Relaxed structures: LiLa2CuO2S2

One point defect at a time was put into LiLa2CuO2S2: Li vacancy; Cu vacancy; La vacancy. The perfect cell has 32 atoms. Its lattice was held, and the atoms relaxed.

A neutral Li vacancy in LiLa2CuO2S2 (P-4m2), 32-atom cell, relaxed in PBEsol (VASP):
{"group": "I-4m2", "cell": {"a": 7.911, "c": 16.845}, "sites": [["Cu", "8g", 0.243, 0.243, 0], ["La", "8i", 0, 0.2485, 0.1753], ["La", "8i", 0, 0.2514, 0.6754], ["Li", "2b", 0, 0, 0.5], ["Li", "4f", 0, 0.5, 0.5012], ["O", "2c", 0, 0.5, 0.25], ["O", "2d", 0, 0.5, 0.75], ["O", "4e", 0, 0, 0.2504], ["O", "8h", 0.2498, 0.2502, 0.75], ["S", "8i", 0, 0.2502, 0.9217], ["S", "8i", 0, 0.2502, 0.4222]]}

A neutral Cu vacancy in LiLa2CuO2S2 (P-4m2), 32-atom cell, spin-polarized, relaxed in PBEsol (VASP):
{"group": "I-4m2", "cell": {"a": 7.911, "c": 16.845}, "sites": [["Cu", "2b", 0, 0, 0.5], ["Cu", "4f", 0, 0.5, 0.0024], ["La", "8i", 0, 0.2478, 0.8235], ["La", "8i", 0, 0.2531, 0.3249], ["Li", "8g", 0.239, 0.239, 0], ["O", "2c", 0, 0.5, 0.25], ["O", "2d", 0, 0.5, 0.75], ["O", "4e", 0, 0, 0.251], ["O", "8h", 0.2493, 0.2507, 0.75], ["S", "8i", 0, 0.2511, 0.5764], ["S", "8i", 0, 0.2605, 0.0839]]}

A neutral La vacancy in LiLa2CuO2S2 (P-4m2), 32-atom cell, spin-polarized, relaxed in PBEsol (VASP):
{"group": "Imm2", "cell": {"a": 7.911, "b": 7.911, "c": 16.845}, "sites": [["Cu", "4d", 0, 0.2506, 0.2519], ["Cu", "4d", 0, 0.2526, 0.7488], ["La", "2a", 0, 0, 0.4283], ["La", "2a", 0, 0, 0.928], ["La", "2b", 0, 0.5, 0.9224], ["La", "8e", 0.2477, 0.2523, 0.5691], ["Li", "4c", 0.2444, 0.5, 0.2549], ["Li", "4c", 0.2477, 0.5, 0.7478], ["O", "4c", 0.2279, 0, 0.0084], ["O", "4c", 0.2442, 0.5, 0.9957], ["O", "4d", 0, 0.2281, 0.5088], ["O", "4d", 0, 0.2557, 0.9954], ["S", "2a", 0, 0, 0.1776], ["S", "2a", 0, 0, 0.6783], ["S", "2b", 0, 0.5, 0.176], ["S", "2b", 0, 0.5, 0.6722], ["S", "8e", 0.2467, 0.255, 0.823]]}
